Relaxed structures: WMoN2

A uniaxial stress strained WMoN2 along [010]. Positive strain is tensile. Indices refer to the conventional cell of the ordered crystal (C2/m). On the hexagonal axes of the simpler crystal in which Mo and W aren't told apart, [010] is of the type <11-20>. The atoms and the rest of the lattice relaxed, so that the only stress is the imposed one.

WMoN2 (C2/m), +0.8% uniaxial strain along [010], relaxed in PBEsol (VASP):
{"group": "C2/m", "cell": {"a": 12.382, "b": 2.853, "c": 7.506, "beta": 116.03}, "sites": [["Mo", "2d", 0, 0.5, 0.5], ["Mo", "4i", 0.166, 0.5, 0.3348], ["N", "4i", 0.0265, 0, 0.3037], ["N", "4i", 0.1378, 0.5, 0.0255], ["N", "4i", 0.1954, 0.5, 0.6411], ["W", "2a", 0, 0, 0], ["W", "4i", 0.167, 0, 0.8315]]}

WMoN2 (C2/m), +1.6% uniaxial strain along [010], relaxed in PBEsol (VASP):
{"group": "C2/m", "cell": {"a": 12.361, "b": 2.875, "c": 7.491, "beta": 116.05}, "sites": [["Mo", "2d", 0, 0.5, 0.5], ["Mo", "4i", 0.1659, 0.5, 0.3347], ["N", "4i", 0.0269, 0, 0.3046], ["N", "4i", 0.1374, 0.5, 0.0246], ["N", "4i", 0.1958, 0.5, 0.642], ["W", "2a", 0, 0, 0], ["W", "4i", 0.1671, 0, 0.8317]]}

WMoN2 (C2/m), +2.4% uniaxial strain along [010], relaxed in PBEsol (VASP):
{"group": "C2/m", "cell": {"a": 12.339, "b": 2.898, "c": 7.475, "beta": 116.07}, "sites": [["Mo", "2d", 0, 0.5, 0.5], ["Mo", "4i", 0.1659, 0.5, 0.3346], ["N", "4i", 0.0273, 0, 0.3054], ["N", "4i", 0.1369, 0.5, 0.0237], ["N", "4i", 0.1962, 0.5, 0.6429], ["W", "2a", 0, 0, 0], ["W", "4i", 0.1672, 0, 0.8318]]}

WMoN2 (C2/m), +2.4% uniaxial strain along [010], other dimensions held, relaxed in PBEsol (VASP):
{"group": "C2/m", "cell": {"a": 12.404, "b": 2.898, "c": 7.52, "beta": 116.01}, "sites": [["Mo", "2d", 0, 0.5, 0.5], ["Mo", "4i", 0.1659, 0.5, 0.3346], ["N", "4i", 0.0269, 0, 0.3046], ["N", "4i", 0.1372, 0.5, 0.0243], ["N", "4i", 0.1959, 0.5, 0.6424], ["W", "2a", 0, 0, 0], ["W", "4i", 0.1672, 0, 0.8317]]}
